Relaxed structures: AgAlO2

In AgAlO2, one Ag atom in 8 was replaced by Zr or Ta. All runs used one cell of 32 atoms, in which the atoms and the lattice relaxed.

Ta substituting for Ag in AgAlO2 (Pna21), 1 in 8, relaxed in PBEsol:
32
Lattice="-5.3086 -0.0551 -5.3115 5.3459 -0.0469 -5.3461 5.3214 -7.0082 -0.084" pbc="T T T"
O 6.019 -5.464 -8.75
O 3.332 -4.838 -8.29
Al 2.346 -6.29 -8.092
Al 4.942 -4.186 -7.998
Ag 2.544 -2.53 -7.999
Ag -0.272 -0.844 -7.958
O 2.11 -7.04 -6.482
O 7.512 -6.632 -6.442
O 5.104 -3.924 -6.272
O 0.257 -4.367 -6.094
O -0.681 -1.575 -5.902
O 2.224 -2.347 -5.696
O 4.973 -0.988 -5.613
Ag 5.393 -6.27 -5.397
Ag 8.473 -4.732 -5.355
Al 3.124 -0.837 -5.446
Ag 3.126 -4.637 -5.307
Al 0.55 -2.689 -5.294
Al 5.759 -2.64 -5.254
Ta 0.709 -6.126 -5.222
Al -2.297 -1.145 -5.214
O -3.555 -0.388 -3.979
O 2.925 -0.501 -3.724
O 0.283 -2.816 -3.572
O 5.526 -2.995 -3.536
O 5.979 -5.81 -3.071
Ag -0.759 -0.733 -2.981
Al 2.383 -6.159 -2.81
O 3.341 -4.669 -2.663
Al 5.062 -4.399 -2.625
Ag 2.479 -2.532 -2.649
O 2.137 -2.599 -0.234
